Relaxed structures: SrGaSb

Films of SrGaSb were cut with (010), (100) or (110) faces. Each has the bulk's composition, and bare surfaces. Indices refer to the conventional cell of the ordered crystal (Pnma). The in-plane lattice was held at the bulk's, and all atoms relaxed.

SrGaSb (Pnma), relaxed in PBEsol:
{"group": "Pnma", "cell": {"a": 8.056, "b": 4.825, "c": 9.15}, "sites": [["Ga", "4c", 0.0046, 0.75, 0.5604], ["Sb", "4c", 0.1681, 0.25, 0.1777], ["Sr", "4c", 0.1149, 0.25, 0.8262]]}

The (010) surface of SrGaSb (Pnma), 9.7 Å film, relaxed in r2SCAN:
24
Lattice="9.2201 0 0 0 8.2266 0 0 0 20.2377" pbc="T T F"
Sb 1.688 1.324 6.366
Sb 2.922 5.437 6.366
Ga 0.646 3.914 6.459
Ga 3.964 8.027 6.459
Sr 7.736 1.064 6.618
Sr 6.095 5.177 6.618
Ga 5.135 0.04 8.877
Sb 6.26 2.769 8.914
Sr 3.018 3.112 8.861
Ga 8.695 4.153 8.877
Sb 7.57 6.883 8.914
Sr 1.592 7.226 8.861
Sb 1.65 1.344 11.323
Sb 2.96 5.457 11.323
Sr 7.628 1.001 11.376
Ga 0.525 4.074 11.361
Sr 6.202 5.114 11.376
Ga 4.085 8.187 11.361
Sr 3.125 3.05 13.62
Sr 1.485 7.163 13.62
Ga 5.256 0.199 13.778
Ga 8.574 4.313 13.778
Sb 6.298 2.789 13.871
Sb 7.532 6.902 13.871

The (010) surface of SrGaSb (Pnma), 9.7 Å film, relaxed in PBEsol:
24
Lattice="9.1493 0 0 0 8.0565 0 0 0 20.2377" pbc="T T F"
Sb 1.674 1.261 6.366
Sb 2.901 5.29 6.366
Ga 0.608 3.83 6.476
Ga 3.966 7.859 6.476
Sr 7.678 1.08 6.67
Sr 6.046 5.109 6.67
Ga 5.086 0.032 8.891
Sr 2.99 3.014 8.852
Ga 8.638 4.06 8.891
Sr 1.585 7.042 8.852
Sb 6.192 2.734 8.959
Sb 7.532 6.762 8.959
Sb 1.617 1.294 11.279
Ga 0.512 3.996 11.346
Sb 2.958 5.322 11.279
Ga 4.063 8.024 11.346
Sr 7.565 1.015 11.386
Sr 6.159 5.043 11.386
Sr 3.104 2.948 13.567
Sr 1.471 6.976 13.567
Ga 5.183 0.198 13.761
Ga 8.541 4.226 13.761
Sb 6.248 2.767 13.872
Sb 7.476 6.795 13.872

The (100) surface of SrGaSb (Pnma), 12.1 Å film, relaxed in r2SCAN:
18
Lattice="4.8589 0 0 0 9.2201 0 0 0 23.7641" pbc="T T F"
Sb 3.644 6.11 6.203
Sr 3.644 2.908 6.929
Ga 3.644 8.359 7.53
Ga 1.215 0.13 8.179
Sr 1.215 6.025 8.554
Sb 1.215 2.717 9.097
Sb 3.644 7.542 10.416
Sr 3.644 1.57 11.071
Ga 1.215 4.011 11.867
Ga 3.644 5.209 11.897
Sr 1.215 7.651 12.693
Sb 1.215 1.678 13.348
Sb 3.644 6.503 14.667
Sr 3.644 3.195 15.21
Ga 3.644 9.09 15.585
Ga 1.215 0.861 16.234
Sr 1.215 6.312 16.835
Sb 1.215 3.11 17.561

The (100) surface of SrGaSb (Pnma), 12.1 Å film, relaxed in PBEsol:
18
Lattice="4.8247 0 0 0 9.1493 0 0 0 23.7641" pbc="T T F"
Sb 3.618 5.844 6.361
Sr 3.618 2.676 7.077
Ga 3.618 8.204 7.501
Ga 1.206 9.042 8.468
Sr 1.206 5.806 8.659
Sb 1.206 2.567 9.234
Sb 3.618 7.52 10.355
Sr 3.618 1.557 11.19
Ga 1.206 3.979 11.872
Ga 3.618 5.17 11.892
Sr 1.206 7.592 12.574
Sb 1.206 1.629 13.409
Sb 3.618 6.583 14.53
Sr 3.618 3.343 15.105
Ga 3.618 0.107 15.296
Ga 1.206 0.945 16.263
Sr 1.206 6.473 16.688
Sb 1.206 3.306 17.403

The (110) surface of SrGaSb (Pnma), 8.3 Å film, relaxed in r2SCAN:
24
Lattice="9.5542 0 0 0 9.2201 0 0 0 20.601" pbc="T T F"
Sb 7.041 6.18 6.448
Sr 6.228 2.986 6.73
Ga 5.579 8.506 7.133
Ga 9.261 4.754 7.718
Sr 9.452 7.949 7.74
Sb 9.022 1.985 7.828
Sb 3.163 7.644 8.375
Sr 2.574 1.654 8.978
Ga 1.979 5.186 9.082
Ga 6.81 0.579 9.188
Sr 5.916 6.187 9.607
Sb 5.426 2.926 9.936
Sb 9.174 6.294 10.665
Sr 8.684 3.033 10.994
Ga 7.79 8.641 11.413
Ga 3.066 4.034 11.519
Sr 2.472 7.566 11.623
Sb 1.883 1.577 12.226
Sb 5.578 7.235 12.773
Sr 5.148 1.271 12.861
Ga 5.339 4.466 12.883
Ga 9.021 0.714 13.468
Sr 8.372 6.234 13.871
Sb 7.559 3.041 14.153

The (110) surface of SrGaSb (Pnma), 8.3 Å film, relaxed in PBEsol:
24
Lattice="9.3906 0 0 0 9.1493 0 0 0 20.601" pbc="T T F"
Sb 6.895 6.146 6.483
Sr 6.092 2.982 6.785
Ga 5.467 8.479 7.174
Ga 9.047 4.772 7.801
Sr 9.256 7.931 7.79
Sb 8.866 2.001 7.859
Sb 3.086 7.595 8.392
Sr 2.557 1.636 8.987
Ga 1.983 5.109 9.066
Ga 6.694 0.586 9.207
Sr 5.788 6.149 9.609
Sb 5.342 2.933 9.975
Sb 9.009 6.216 10.626
Sr 8.562 3 10.992
Ga 7.656 8.563 11.394
Ga 2.976 4.041 11.535
Sr 2.402 7.513 11.614
Sb 1.873 1.555 12.209
Sb 5.484 7.149 12.742
Sr 5.094 1.219 12.811
Ga 5.303 4.377 12.8
Ga 8.883 0.671 13.427
Sr 8.258 6.168 13.816
Sb 7.455 3.003 14.118
